Relaxed structures: LaGaO3

Biaxial strain was applied to LaGaO3 in the (010) plane. Positive strain is tensile. Indices refer to the conventional cell of the ordered crystal (Imma). The atoms and the rest of the lattice relaxed, so that the only stress is the imposed one.

LaGaO3 (Imma), -0.75% biaxial strain in the (010) plane, relaxed in PBEsol:
{"group": "Imma", "cell": {"a": 5.425, "b": 7.79, "c": 5.489}, "sites": [["Ga", "4b", 0, 0, 0.5], ["La", "4e", 0, 0.25, 0.0073], ["O", "4e", 0, 0.25, 0.576], ["O", "8g", 0.25, 0.0424, 0.25]]}

LaGaO3 (Imma), +0.75% biaxial strain in the (010) plane, relaxed in PBEsol:
{"group": "Imma", "cell": {"a": 5.507, "b": 7.681, "c": 5.572}, "sites": [["Ga", "4b", 0, 0, 0.5], ["La", "4e", 0, 0.25, 0.993], ["O", "4e", 0, 0.25, 0.4205], ["O", "8g", 0.25, 0.0433, 0.75]]}

LaGaO3 (Imma), +1.5% biaxial strain in the (010) plane, relaxed in PBEsol:
{"group": "Imma", "cell": {"a": 5.548, "b": 7.631, "c": 5.614}, "sites": [["Ga", "4b", 0, 0, 0.5], ["La", "4e", 0, 0.25, 0.9929], ["O", "4e", 0, 0.25, 0.4187], ["O", "8g", 0.25, 0.0438, 0.75]]}

LaGaO3 (Imma), +1.5% biaxial strain in the (010) plane, other dimensions held, relaxed in PBEsol:
{"group": "Imma", "cell": {"a": 5.548, "b": 7.734, "c": 5.614}, "sites": [["Ga", "4b", 0, 0, 0.5], ["La", "4e", 0, 0.25, 0.992], ["O", "4e", 0, 0.25, 0.4185], ["O", "8g", 0.25, 0.0447, 0.75]]}
